Computed properties of YHfPdCu (F-43m)

This crystal was derived from YScPdCu (F-43m) by replacing Sc by Hf.

Structure relaxed by r2SCAN in our DFT code. Relaxed separately: the hybrid HSE06 (our DFT code).

Computing times, on virtual CPUs of a shared AMD EPYC server
Method | k-points | One run
r2SCAN (our DFT code) | 10×10×10 | 33 s on 1 CPU
r2SCAN (VASP) | 10×10×10 | not given
r2SCAN+SOC (VASP) | 10×10×10 | not given
r2SCAN+D3(BJ)-ATM (our DFT code) | 10×10×10 | 22 s on 1 CPU
MS1 (VASP) | 10×10×10 | not given
HSE06 (our DFT code) | 8×8×8 | 41 s on 4 CPUs
HISS (our DFT code) | 8×8×8 | 43 s on 4 CPUs
One run is the wall time to compute the 4-atom cell from scratch, at fixed geometry with those k-points, plus any analysis of its bands, orbitals and charges, which differs between methods.

A machine-learned potential finds that this structure, once disturbed, distorts and gains at least 45 meV per atom. The plasma energy is the unscreened one, from the bands' slopes on the Fermi surface, which was sampled on a fine grid of its own, and not on the k-mesh. It is not the plasmon's energy, which is shifted by transitions between bands. Among metals that have been measured, Drude fits to optical data mostly come within 10% of such values for simple and noble metals. They are up to about 40% lower for transition metals and their compounds, and lower still for strongly correlated ones. Spin-orbit coupling can matter with Hf: in tests on metals with 5d elements, it lowered the plasma energy by 5% typically and 17% at most. The product ρλ of resistivity and mean free path follows from the Fermi surface alone, which was sampled on a fine grid of its own, and not on the k-mesh. It assumes one mean free path λ for all electrons, and gives neither ρ nor λ by itself. The smaller it is, the less resistivity a thin film's or wire's surfaces add. As a guide to real films it is rough: among metals that have been measured, fits to resistivity against thickness match it for some, and are larger for most, at times tenfold. Spin-orbit coupling can matter with Hf: in tests on W and Pt, it raised ρλ by 10 to 25%. HSE06 tends to make a metal's bands too wide and its moments too large, so a GGA is often nearer to measurement.

The crystal is cubic, F-43m (No. 216), with a = 6.750 Å. Its sites are Hf 4b (0, 0, 1/2); Cu 4d (1/4, 1/4, 3/4); Y 4a (0, 0, 0); Pd 4c (1/4, 1/4, 1/4).

At 0 K, PBEsol in our DFT code finds no imaginary vibration at the zone centre, though the hybrid HISS in our DFT code finds it unstable against strain.

Property | r2SCAN | HSE06
Formation energy (eV/atom) | −0.375 | −0.425
Volume per atom (Å³) | 19.22 | 19.51
Drude plasma energy (mean over directions), in eV | 4.36 | n/a
Resistivity times mean free path, ρλ (mean over directions), in 10⁻¹⁶ Ω m² | 12.7 | n/a

It has no band gap in r2SCAN. It has none in HSE06 or HISS either.